Crystal record: Nb2Co3Rh3 (Fmmm)

This crystal was modelled from NbRh3 (Pm-3m) by replacing 50% of the Rh by Co in an ordered pattern.

How was it computed?
r2SCAN: meta-GGA DFT, gave the structure
HSE06: hybrid DFT, relaxed for itself
PBEsol: plane-wave DFT, relaxed for itself
PET-OMat-S: machine-learned potential, relaxed for itself

Computing times, on virtual CPUs of a shared Intel Xeon server
Method | k-points | One run
r2SCAN | 10×10×10 | 3 min on 2 CPUs
PBEsol | 10×10×10 | 3.2 min on 1 CPU
r2SCAN (second run) | 10×10×10 | 4.2 min on 1 CPU
HSE06 | 8×8×8 | 3.5 min on 8 CPUs
HSEsol | 8×8×8 | 3.1 min on 8 CPUs
PET-OMat-S | n/a | under 1 s on 1 CPU
One run is the wall time to compute the 8-atom cell from scratch, at fixed geometry with those k-points, plus any analysis of its bands, orbitals and charges, which differs between methods.

The properties listed below are for a state with no moment on Co. HSE06 tends to make a metal's bands too wide and its moments too large, so a GGA is often nearer to measurement. The density of states is a broadened average over interpolated bands, and can be 20% or more from the value at the Fermi level itself.

Where are the atoms?
Orthorhombic, Fmmm (No. 69), with a = 7.475 Å, b = 7.492 Å, c = 7.525 Å
Nb 8e (1/4, 1/4, 0)
Rh 8c (0, 1/4, 1/4), 4b (0, 0, 1/2)
Co 4a (0, 0, 0), 8d (1/4, 0, 1/4)

What does the calculation predict?
Property | r2SCAN | HSE06 | PBEsol | PET-OMat-S
Formation energy (eV/atom) | −0.252 | −0.162 | −0.344 | −0.308
Volume per atom (Å³) | 13.17 | 12.97 | 12.98 | 13.59
Bulk modulus (GPa) | n/a | n/a | 270 | 217
Density of states within 0.4 eV of E_F (states/eV per atom) | 0.75 | 0.41 | 0.88 | n/a
Shear modulus (GPa) | n/a | n/a | 153 | 130
Debye temperature from elasticity (K) | n/a | n/a | 531 | 493

It has no band gap in r2SCAN, and the states at the Fermi level are mainly Co d and Rh d. It has none in HSE06 or HSEsol either.

What is known of its stability?
At 0 K, r2SCAN finds no imaginary vibration at the zone centre. Its r2SCAN energy of mixing from NbRh3 and NbCo3 in the Pm-3m structure is +36 meV/atom.